Relaxed structures: ScPd6Te

In ScPd6Te, every Sc atom was replaced by Al, Ga or In. Each began in the structure of ScPd6Te, and the atoms and the lattice relaxed within its symmetry.

ScPd6Te (P4/mmm), relaxed in PBEsol (our DFT code):
{"group": "P4/mmm", "cell": {"a": 3.973, "c": 7.98}, "sites": [["Pd", "1c", 0.5, 0.5, 0], ["Pd", "1d", 0.5, 0.5, 0.5], ["Pd", "4i", 0, 0.5, 0.2449], ["Sc", "1a", 0, 0, 0], ["Te", "1b", 0, 0, 0.5]]}

ScPd6Te (P4/mmm), relaxed in LDA (VASP):
{"group": "P4/mmm", "cell": {"a": 3.942, "c": 7.919}, "sites": [["Pd", "1c", 0.5, 0.5, 0], ["Pd", "1d", 0.5, 0.5, 0.5], ["Pd", "4i", 0, 0.5, 0.2445], ["Sc", "1a", 0, 0, 0], ["Te", "1b", 0, 0, 0.5]]}

ScPd6Te (P4/mmm), relaxed in r2SCAN+SOC (our DFT code):
{"group": "P4/mmm", "cell": {"a": 4.004, "c": 8.079}, "sites": [["Pd", "1c", 0.5, 0.5, 0], ["Pd", "1d", 0.5, 0.5, 0.5], ["Pd", "4i", 0, 0.5, 0.2432], ["Sc", "1a", 0, 0, 0], ["Te", "1b", 0, 0, 0.5]]}

ScPd6Te (P4/mmm), relaxed in r2SCAN-L (VASP):
{"group": "P4/mmm", "cell": {"a": 4.03, "c": 8.147}, "sites": [["Pd", "1c", 0.5, 0.5, 0], ["Pd", "1d", 0.5, 0.5, 0.5], ["Pd", "4i", 0, 0.5, 0.2423], ["Sc", "1a", 0, 0, 0], ["Te", "1b", 0, 0, 0.5]]}

ScPd6Te (P4/mmm), relaxed in HSE06 (our DFT code):
{"group": "P4/mmm", "cell": {"a": 4.005, "c": 8.038}, "sites": [["Pd", "1c", 0.5, 0.5, 0], ["Pd", "1d", 0.5, 0.5, 0.5], ["Pd", "4i", 0, 0.5, 0.2452], ["Sc", "1a", 0, 0, 0], ["Te", "1b", 0, 0, 0.5]]}

ScPd6Te (P4/mmm), relaxed in optB88-vdW (CP2K):
{"group": "P4/mmm", "cell": {"a": 4.05, "c": 8.217}, "sites": [["Pd", "1c", 0.5, 0.5, 0], ["Pd", "1d", 0.5, 0.5, 0.5], ["Pd", "4i", 0, 0.5, 0.2377], ["Sc", "1a", 0, 0, 0], ["Te", "1b", 0, 0, 0.5]]}

AlPd6Te (P4/mmm), unstable to distortion according to a learned potential, relaxed in PBEsol (our DFT code):
{"group": "P4/mmm", "cell": {"a": 3.938, "c": 7.852}, "sites": [["Al", "1a", 0, 0, 0], ["Pd", "1c", 0.5, 0.5, 0], ["Pd", "1d", 0.5, 0.5, 0.5], ["Pd", "4i", 0, 0.5, 0.2378], ["Te", "1b", 0, 0, 0.5]]}

AlPd6Te (P4/mmm), unstable to distortion according to a learned potential, relaxed in r2SCAN+SOC (our DFT code):
{"group": "P4/mmm", "cell": {"a": 3.965, "c": 7.941}, "sites": [["Al", "1a", 0, 0, 0], ["Pd", "1c", 0.5, 0.5, 0], ["Pd", "1d", 0.5, 0.5, 0.5], ["Pd", "4i", 0, 0.5, 0.2354], ["Te", "1b", 0, 0, 0.5]]}

AlPd6Te (P4/mmm), unstable to distortion according to a learned potential, relaxed in r2SCAN-L (VASP):
{"group": "P4/mmm", "cell": {"a": 3.993, "c": 7.996}, "sites": [["Al", "1a", 0, 0, 0], ["Pd", "1c", 0.5, 0.5, 0], ["Pd", "1d", 0.5, 0.5, 0.5], ["Pd", "4i", 0, 0.5, 0.2341], ["Te", "1b", 0, 0, 0.5]]}

AlPd6Te (P4/mmm), unstable to distortion according to a learned potential, relaxed in HSE06 (our DFT code):
{"group": "P4/mmm", "cell": {"a": 3.959, "c": 7.907}, "sites": [["Al", "1a", 0, 0, 0], ["Pd", "1c", 0.5, 0.5, 0], ["Pd", "1d", 0.5, 0.5, 0.5], ["Pd", "4i", 0, 0.5, 0.2375], ["Te", "1b", 0, 0, 0.5]]}

AlPd6Te (P4/mmm), unstable to distortion according to a learned potential, relaxed in optB88-vdW (CP2K):
{"group": "P4/mmm", "cell": {"a": 4.028, "c": 8.045}, "sites": [["Al", "1a", 0, 0, 0], ["Pd", "1c", 0.5, 0.5, 0], ["Pd", "1d", 0.5, 0.5, 0.5], ["Pd", "4i", 0, 0.5, 0.2306], ["Te", "1b", 0, 0, 0.5]]}

GaPd6Te (P4/mmm), unstable to distortion according to a learned potential, relaxed in PBEsol (our DFT code):
{"group": "P4/mmm", "cell": {"a": 3.955, "c": 7.811}, "sites": [["Ga", "1a", 0, 0, 0], ["Pd", "1c", 0.5, 0.5, 0], ["Pd", "1d", 0.5, 0.5, 0.5], ["Pd", "4i", 0, 0.5, 0.2391], ["Te", "1b", 0, 0, 0.5]]}

GaPd6Te (P4/mmm), unstable to distortion according to a learned potential, relaxed in LDA (VASP):
{"group": "P4/mmm", "cell": {"a": 3.928, "c": 7.744}, "sites": [["Ga", "1a", 0, 0, 0], ["Pd", "1c", 0.5, 0.5, 0], ["Pd", "1d", 0.5, 0.5, 0.5], ["Pd", "4i", 0, 0.5, 0.2386], ["Te", "1b", 0, 0, 0.5]]}

GaPd6Te (P4/mmm), unstable to distortion according to a learned potential, relaxed in r2SCAN+SOC (our DFT code):
{"group": "P4/mmm", "cell": {"a": 3.984, "c": 7.894}, "sites": [["Ga", "1a", 0, 0, 0], ["Pd", "1c", 0.5, 0.5, 0], ["Pd", "1d", 0.5, 0.5, 0.5], ["Pd", "4i", 0, 0.5, 0.2375], ["Te", "1b", 0, 0, 0.5]]}

GaPd6Te (P4/mmm), unstable to distortion according to a learned potential, relaxed in r2SCAN-L (VASP):
{"group": "P4/mmm", "cell": {"a": 4.015, "c": 7.947}, "sites": [["Ga", "1a", 0, 0, 0], ["Pd", "1c", 0.5, 0.5, 0], ["Pd", "1d", 0.5, 0.5, 0.5], ["Pd", "4i", 0, 0.5, 0.2368], ["Te", "1b", 0, 0, 0.5]]}

GaPd6Te (P4/mmm), unstable to distortion according to a learned potential, relaxed in HSE06 (our DFT code):
{"group": "P4/mmm", "cell": {"a": 3.976, "c": 7.877}, "sites": [["Ga", "1a", 0, 0, 0], ["Pd", "1c", 0.5, 0.5, 0], ["Pd", "1d", 0.5, 0.5, 0.5], ["Pd", "4i", 0, 0.5, 0.24], ["Te", "1b", 0, 0, 0.5]]}

GaPd6Te (P4/mmm), unstable to distortion according to a learned potential, relaxed in optB88-vdW (CP2K):
{"group": "P4/mmm", "cell": {"a": 4.056, "c": 7.986}, "sites": [["Ga", "1a", 0, 0, 0], ["Pd", "1c", 0.5, 0.5, 0], ["Pd", "1d", 0.5, 0.5, 0.5], ["Pd", "4i", 0, 0.5, 0.2335], ["Te", "1b", 0, 0, 0.5]]}

InPd6Te (P4/mmm), relaxed in r2SCAN (our DFT code):
{"group": "P4/mmm", "cell": {"a": 4.018, "c": 8.079}, "sites": [["In", "1a", 0, 0, 0], ["Pd", "1c", 0.5, 0.5, 0], ["Pd", "1d", 0.5, 0.5, 0.5], ["Pd", "4i", 0, 0.5, 0.2474], ["Te", "1b", 0, 0, 0.5]]}

InPd6Te (P4/mmm), relaxed in PBEsol (our DFT code):
{"group": "P4/mmm", "cell": {"a": 3.989, "c": 7.982}, "sites": [["In", "1a", 0, 0, 0], ["Pd", "1c", 0.5, 0.5, 0], ["Pd", "1d", 0.5, 0.5, 0.5], ["Pd", "4i", 0, 0.5, 0.2489], ["Te", "1b", 0, 0, 0.5]]}

InPd6Te (P4/mmm), relaxed in r2SCAN+SOC (our DFT code):
{"group": "P4/mmm", "cell": {"a": 4.018, "c": 8.079}, "sites": [["In", "1a", 0, 0, 0], ["Pd", "1c", 0.5, 0.5, 0], ["Pd", "1d", 0.5, 0.5, 0.5], ["Pd", "4i", 0, 0.5, 0.2473], ["Te", "1b", 0, 0, 0.5]]}

InPd6Te (P4/mmm), relaxed in r2SCAN-L (VASP):
{"group": "P4/mmm", "cell": {"a": 4.045, "c": 8.155}, "sites": [["In", "1a", 0, 0, 0], ["Pd", "1c", 0.5, 0.5, 0], ["Pd", "1d", 0.5, 0.5, 0.5], ["Pd", "4i", 0, 0.5, 0.2469], ["Te", "1b", 0, 0, 0.5]]}

InPd6Te (P4/mmm), relaxed in HSE06 (our DFT code):
{"group": "P4/mmm", "cell": {"a": 4.016, "c": 8.04}, "sites": [["In", "1a", 0, 0, 0], ["Pd", "1c", 0.5, 0.5, 0], ["Pd", "1d", 0.5, 0.5, 0.5], ["Pd", "4i", 0, 0.5, 0.2495], ["Te", "1b", 0, 0, 0.5]]}

InPd6Te (P4/mmm), relaxed in optB88-vdW (CP2K):
{"group": "P4/mmm", "cell": {"a": 4.079, "c": 8.212}, "sites": [["In", "1a", 0, 0, 0], ["Pd", "1c", 0.5, 0.5, 0], ["Pd", "1d", 0.5, 0.5, 0.5], ["Pd", "4i", 0, 0.5, 0.2439], ["Te", "1b", 0, 0, 0.5]]}

AlPd6Te (P4/mmm), held on the lattice of ScPd6Te, relaxed in r2SCAN (our DFT code):
{"group": "P4/mmm", "cell": {"a": 4.005, "c": 8.073}, "sites": [["Al", "1a", 0, 0, 0], ["Pd", "1c", 0.5, 0.5, 0], ["Pd", "1d", 0.5, 0.5, 0.5], ["Pd", "4i", 0, 0.5, 0.2338], ["Te", "1b", 0, 0, 0.5]]}

AlPd6Te (P4/mmm), held on the lattice of ScPd6Te, relaxed in PBEsol (our DFT code):
{"group": "P4/mmm", "cell": {"a": 3.973, "c": 7.981}, "sites": [["Al", "1a", 0, 0, 0], ["Pd", "1c", 0.5, 0.5, 0], ["Pd", "1d", 0.5, 0.5, 0.5], ["Pd", "4i", 0, 0.5, 0.2369], ["Te", "1b", 0, 0, 0.5]]}

AlPd6Te (P4/mmm), held on the lattice of ScPd6Te, relaxed in r2SCAN+SOC (our DFT code):
{"group": "P4/mmm", "cell": {"a": 4.004, "c": 8.079}, "sites": [["Al", "1a", 0, 0, 0], ["Pd", "1c", 0.5, 0.5, 0], ["Pd", "1d", 0.5, 0.5, 0.5], ["Pd", "4i", 0, 0.5, 0.2338], ["Te", "1b", 0, 0, 0.5]]}

AlPd6Te (P4/mmm), held on the lattice of ScPd6Te, relaxed in r2SCAN-L (VASP):
{"group": "P4/mmm", "cell": {"a": 4.031, "c": 8.144}, "sites": [["Al", "1a", 0, 0, 0], ["Pd", "1c", 0.5, 0.5, 0], ["Pd", "1d", 0.5, 0.5, 0.5], ["Pd", "4i", 0, 0.5, 0.2324], ["Te", "1b", 0, 0, 0.5]]}

AlPd6Te (P4/mmm), held on the lattice of ScPd6Te, relaxed in HSE06 (our DFT code):
{"group": "P4/mmm", "cell": {"a": 4.005, "c": 8.038}, "sites": [["Al", "1a", 0, 0, 0], ["Pd", "1c", 0.5, 0.5, 0], ["Pd", "1d", 0.5, 0.5, 0.5], ["Pd", "4i", 0, 0.5, 0.2362], ["Te", "1b", 0, 0, 0.5]]}

AlPd6Te (P4/mmm), held on the lattice of ScPd6Te, relaxed in optB88-vdW (CP2K):
{"group": "P4/mmm", "cell": {"a": 4.05, "c": 8.217}, "sites": [["Al", "1a", 0, 0, 0], ["Pd", "1c", 0.5, 0.5, 0], ["Pd", "1d", 0.5, 0.5, 0.5], ["Pd", "4i", 0, 0.5, 0.2292], ["Te", "1b", 0, 0, 0.5]]}
